Relaxed structures: NaInSe2

In NaInSe2, every In atom was replaced by Sc or Y. Each began in the structure of NaInSe2, and the atoms and the lattice relaxed within its symmetry.

NaInSe2 (P-3m1), relaxed in mBEEF (VASP):
{"group": "P-3m1", "cell": {"a": 3.985, "c": 7.039}, "sites": [["In", "1b", 0, 0, 0.5], ["Na", "1a", 0, 0, 0], ["Se", "2d", "1/3", "2/3", 0.2794]]}

NaScSe2 (P-3m1), relaxed in mBEEF (VASP):
{"group": "P-3m1", "cell": {"a": 3.914, "c": 7.036}, "sites": [["Na", "1a", 0, 0, 0], ["Sc", "1b", 0, 0, 0.5], ["Se", "2d", "1/3", "2/3", 0.281]]}

NaYSe2 (P-3m1), relaxed in r2SCAN (VASP):
{"group": "P-3m1", "cell": {"a": 4.082, "c": 7.194}, "sites": [["Na", "1a", 0, 0, 0], ["Se", "2d", "1/3", "2/3", 0.2716], ["Y", "1b", 0, 0, 0.5]]}

NaYSe2 (P-3m1), relaxed in mBEEF (VASP):
{"group": "P-3m1", "cell": {"a": 4.096, "c": 7.146}, "sites": [["Na", "1a", 0, 0, 0], ["Se", "2d", "1/3", "2/3", 0.2707], ["Y", "1b", 0, 0, 0.5]]}

NaYSe2 (P-3m1), relaxed in HSE06 (VASP):
{"group": "P-3m1", "cell": {"a": 4.078, "c": 7.226}, "sites": [["Na", "1a", 0, 0, 0], ["Se", "2d", "1/3", "2/3", 0.2738], ["Y", "1b", 0, 0, 0.5]]}

NaYSe2 (P-3m1), held on the lattice of NaInSe2, relaxed in r2SCAN (VASP):
{"group": "P-3m1", "cell": {"a": 3.981, "c": 7.042}, "sites": [["Na", "1a", 0, 0, 0], ["Se", "2d", "1/3", "2/3", 0.2645], ["Y", "1b", 0, 0, 0.5]]}

NaYSe2 (P-3m1), held on the lattice of NaInSe2, relaxed in PBEsol (Quantum ESPRESSO):
{"group": "P-3m1", "cell": {"a": 3.956, "c": 7.053}, "sites": [["Na", "1a", 0, 0, 0], ["Se", "2d", "1/3", "2/3", 0.2666], ["Y", "1b", 0, 0, 0.5]]}

NaYSe2 (P-3m1), held on the lattice of NaInSe2, relaxed in mBEEF (VASP):
{"group": "P-3m1", "cell": {"a": 3.985, "c": 7.039}, "sites": [["Na", "1a", 0, 0, 0], ["Se", "2d", "1/3", "2/3", 0.2645], ["Y", "1b", 0, 0, 0.5]]}

NaYSe2 (P-3m1), held on the lattice of NaInSe2, relaxed in HSE06 (VASP):
{"group": "P-3m1", "cell": {"a": 3.975, "c": 7.079}, "sites": [["Na", "1a", 0, 0, 0], ["Se", "2d", "1/3", "2/3", 0.2668], ["Y", "1b", 0, 0, 0.5]]}
